Relaxed structures: ZrTa5B6

Biaxial strain was applied to ZrTa5B6 in the (001) plane. Positive strain is tensile. Indices refer to the conventional cell of the ordered crystal (C2/m). On the cubic axes of the simpler crystal in which Zr and Ta aren't told apart, (001) is of the type {311}. The atoms and the rest of the lattice relaxed, so that the only stress is the imposed one.

ZrTa5B6 (C2/m), relaxed in r2SCAN (VASP):
{"group": "C2/m", "cell": {"a": 10.874, "b": 3.275, "c": 9.265, "beta": 115.23}, "sites": [["B", "4i", 0.0019, 0, 0.7558], ["B", "4i", 0.166, 0.5, 0.0826], ["B", "4i", 0.1743, 0.5, 0.5876], ["Ta", "2a", 0, 0, 0], ["Ta", "4i", 0.1639, 0.5, 0.3306], ["Ta", "4i", 0.1691, 0.5, 0.8356], ["Zr", "2c", 0, 0, 0.5]]}

ZrTa5B6 (C2/m), relaxed in PBEsol (GPAW):
{"group": "C2/m", "cell": {"a": 10.818, "b": 3.256, "c": 9.212, "beta": 115.3}, "sites": [["B", "4i", 0.0019, 0, 0.7553], ["B", "4i", 0.1659, 0.5, 0.0826], ["B", "4i", 0.1735, 0.5, 0.5871], ["Ta", "2a", 0, 0, 0], ["Ta", "4i", 0.1639, 0.5, 0.3307], ["Ta", "4i", 0.1692, 0.5, 0.8356], ["Zr", "2c", 0, 0, 0.5]]}

ZrTa5B6 (C2/m), relaxed in SG4 (VASP):
{"group": "C2/m", "cell": {"a": 10.813, "b": 3.255, "c": 9.208, "beta": 115.3}, "sites": [["B", "4i", 0.0019, 0, 0.7555], ["B", "4i", 0.1659, 0.5, 0.0826], ["B", "4i", 0.1737, 0.5, 0.5872], ["Ta", "2a", 0, 0, 0], ["Ta", "4i", 0.1639, 0.5, 0.3307], ["Ta", "4i", 0.1692, 0.5, 0.8356], ["Zr", "2c", 0, 0, 0.5]]}

ZrTa5B6 (C2/m), -2% biaxial strain in the (001) plane, relaxed in r2SCAN (VASP):
{"group": "C2/m", "cell": {"a": 10.657, "b": 3.209, "c": 9.289, "beta": 113.93}, "sites": [["B", "4i", 0.002, 0, 0.7556], ["B", "4i", 0.1659, 0.5, 0.0825], ["B", "4i", 0.1741, 0.5, 0.5873], ["Ta", "2a", 0, 0, 0], ["Ta", "4i", 0.1636, 0.5, 0.3297], ["Ta", "4i", 0.169, 0.5, 0.8356], ["Zr", "2c", 0, 0, 0.5]]}

ZrTa5B6 (C2/m), -2% biaxial strain in the (001) plane, relaxed in PBEsol (GPAW):
{"group": "C2/m", "cell": {"a": 10.602, "b": 3.191, "c": 9.231, "beta": 113.78}, "sites": [["B", "4i", 0.0019, 0, 0.7551], ["B", "4i", 0.1659, 0.5, 0.0825], ["B", "4i", 0.1734, 0.5, 0.5867], ["Ta", "2a", 0, 0, 0], ["Ta", "4i", 0.1637, 0.5, 0.3299], ["Ta", "4i", 0.169, 0.5, 0.8354], ["Zr", "2c", 0, 0, 0.5]]}

ZrTa5B6 (C2/m), -2% biaxial strain in the (001) plane, relaxed in SG4 (VASP):
{"group": "C2/m", "cell": {"a": 10.597, "b": 3.19, "c": 9.227, "beta": 113.79}, "sites": [["B", "4i", 0.0019, 0, 0.7552], ["B", "4i", 0.1659, 0.5, 0.0824], ["B", "4i", 0.1735, 0.5, 0.5868], ["Ta", "2a", 0, 0, 0], ["Ta", "4i", 0.1636, 0.5, 0.3298], ["Ta", "4i", 0.169, 0.5, 0.8354], ["Zr", "2c", 0, 0, 0.5]]}

ZrTa5B6 (C2/m), -1% biaxial strain in the (001) plane, relaxed in r2SCAN (VASP):
{"group": "C2/m", "cell": {"a": 10.765, "b": 3.242, "c": 9.276, "beta": 114.59}, "sites": [["B", "4i", 0.0019, 0, 0.7557], ["B", "4i", 0.166, 0.5, 0.0825], ["B", "4i", 0.1742, 0.5, 0.5874], ["Ta", "2a", 0, 0, 0], ["Ta", "4i", 0.1638, 0.5, 0.3302], ["Ta", "4i", 0.169, 0.5, 0.8356], ["Zr", "2c", 0, 0, 0.5]]}

ZrTa5B6 (C2/m), -1% biaxial strain in the (001) plane, relaxed in PBEsol (GPAW):
{"group": "C2/m", "cell": {"a": 10.71, "b": 3.224, "c": 9.22, "beta": 114.52}, "sites": [["B", "4i", 0.0019, 0, 0.7552], ["B", "4i", 0.1659, 0.5, 0.0825], ["B", "4i", 0.1734, 0.5, 0.5869], ["Ta", "2a", 0, 0, 0], ["Ta", "4i", 0.1638, 0.5, 0.3303], ["Ta", "4i", 0.1691, 0.5, 0.8355], ["Zr", "2c", 0, 0, 0.5]]}

ZrTa5B6 (C2/m), -1% biaxial strain in the (001) plane, relaxed in SG4 (VASP):
{"group": "C2/m", "cell": {"a": 10.704, "b": 3.222, "c": 9.217, "beta": 114.53}, "sites": [["B", "4i", 0.0019, 0, 0.7553], ["B", "4i", 0.1659, 0.5, 0.0825], ["B", "4i", 0.1736, 0.5, 0.587], ["Ta", "2a", 0, 0, 0], ["Ta", "4i", 0.1638, 0.5, 0.3303], ["Ta", "4i", 0.1691, 0.5, 0.8355], ["Zr", "2c", 0, 0, 0.5]]}

ZrTa5B6 (C2/m), +1% biaxial strain in the (001) plane, relaxed in r2SCAN (VASP):
{"group": "C2/m", "cell": {"a": 10.983, "b": 3.307, "c": 9.254, "beta": 115.83}, "sites": [["B", "4i", 0.0019, 0, 0.756], ["B", "4i", 0.166, 0.5, 0.0827], ["B", "4i", 0.1744, 0.5, 0.5877], ["Ta", "2a", 0, 0, 0], ["Ta", "4i", 0.1641, 0.5, 0.331], ["Ta", "4i", 0.1692, 0.5, 0.8357], ["Zr", "2c", 0, 0, 0.5]]}

ZrTa5B6 (C2/m), +1% biaxial strain in the (001) plane, relaxed in PBEsol (GPAW):
{"group": "C2/m", "cell": {"a": 10.926, "b": 3.289, "c": 9.205, "beta": 116.02}, "sites": [["B", "4i", 0.0019, 0, 0.7555], ["B", "4i", 0.1659, 0.5, 0.0827], ["B", "4i", 0.1736, 0.5, 0.5873], ["Ta", "2a", 0, 0, 0], ["Ta", "4i", 0.1639, 0.5, 0.3311], ["Ta", "4i", 0.1693, 0.5, 0.8356], ["Zr", "2c", 0, 0, 0.5]]}

ZrTa5B6 (C2/m), +1% biaxial strain in the (001) plane, relaxed in SG4 (VASP):
{"group": "C2/m", "cell": {"a": 10.921, "b": 3.287, "c": 9.201, "beta": 116.01}, "sites": [["B", "4i", 0.0019, 0, 0.7556], ["B", "4i", 0.1659, 0.5, 0.0827], ["B", "4i", 0.1738, 0.5, 0.5874], ["Ta", "2a", 0, 0, 0], ["Ta", "4i", 0.1639, 0.5, 0.331], ["Ta", "4i", 0.1693, 0.5, 0.8357], ["Zr", "2c", 0, 0, 0.5]]}

ZrTa5B6 (C2/m), +2% biaxial strain in the (001) plane, relaxed in r2SCAN (VASP):
{"group": "C2/m", "cell": {"a": 11.092, "b": 3.34, "c": 9.244, "beta": 116.42}, "sites": [["B", "4i", 0.0019, 0, 0.7561], ["B", "4i", 0.166, 0.5, 0.0827], ["B", "4i", 0.1745, 0.5, 0.5878], ["Ta", "2a", 0, 0, 0], ["Ta", "4i", 0.1642, 0.5, 0.3313], ["Ta", "4i", 0.1693, 0.5, 0.8358], ["Zr", "2c", 0, 0, 0.5]]}

ZrTa5B6 (C2/m), +2% biaxial strain in the (001) plane, relaxed in PBEsol (GPAW):
{"group": "C2/m", "cell": {"a": 11.035, "b": 3.321, "c": 9.201, "beta": 116.7}, "sites": [["B", "4i", 0.002, 0, 0.7556], ["B", "4i", 0.1659, 0.5, 0.0828], ["B", "4i", 0.1738, 0.5, 0.5874], ["Ta", "2a", 0, 0, 0], ["Ta", "4i", 0.1639, 0.5, 0.3314], ["Ta", "4i", 0.1694, 0.5, 0.8357], ["Zr", "2c", 0, 0, 0.5]]}

ZrTa5B6 (C2/m), +2% biaxial strain in the (001) plane, relaxed in SG4 (VASP):
{"group": "C2/m", "cell": {"a": 11.029, "b": 3.32, "c": 9.197, "beta": 116.68}, "sites": [["B", "4i", 0.002, 0, 0.7557], ["B", "4i", 0.1659, 0.5, 0.0828], ["B", "4i", 0.174, 0.5, 0.5875], ["Ta", "2a", 0, 0, 0], ["Ta", "4i", 0.1639, 0.5, 0.3313], ["Ta", "4i", 0.1694, 0.5, 0.8357], ["Zr", "2c", 0, 0, 0.5]]}

ZrTa5B6 (C2/m), +2% biaxial strain in the (001) plane, other dimensions held, relaxed in r2SCAN (VASP):
{"group": "C2/m", "cell": {"a": 11.092, "b": 3.34, "c": 9.299, "beta": 115.67}, "sites": [["B", "4i", 0.0018, 0, 0.7562], ["B", "4i", 0.166, 0.5, 0.0826], ["B", "4i", 0.1746, 0.5, 0.5878], ["Ta", "2a", 0, 0, 0], ["Ta", "4i", 0.1642, 0.5, 0.331], ["Ta", "4i", 0.1693, 0.5, 0.8358], ["Zr", "2c", 0, 0, 0.5]]}

ZrTa5B6 (C2/m), +2% biaxial strain in the (001) plane, other dimensions held, relaxed in PBEsol (GPAW):
{"group": "C2/m", "cell": {"a": 11.034, "b": 3.321, "c": 9.246, "beta": 115.74}, "sites": [["B", "4i", 0.0019, 0, 0.7557], ["B", "4i", 0.1659, 0.5, 0.0826], ["B", "4i", 0.1739, 0.5, 0.5875], ["Ta", "2a", 0, 0, 0], ["Ta", "4i", 0.1641, 0.5, 0.3311], ["Ta", "4i", 0.1694, 0.5, 0.8357], ["Zr", "2c", 0, 0, 0.5]]}

ZrTa5B6 (C2/m), +2% biaxial strain in the (001) plane, other dimensions held, relaxed in SG4 (VASP):
{"group": "C2/m", "cell": {"a": 11.029, "b": 3.32, "c": 9.242, "beta": 115.74}, "sites": [["B", "4i", 0.0019, 0, 0.7558], ["B", "4i", 0.1659, 0.5, 0.0826], ["B", "4i", 0.174, 0.5, 0.5875], ["Ta", "2a", 0, 0, 0], ["Ta", "4i", 0.164, 0.5, 0.331], ["Ta", "4i", 0.1694, 0.5, 0.8357], ["Zr", "2c", 0, 0, 0.5]]}
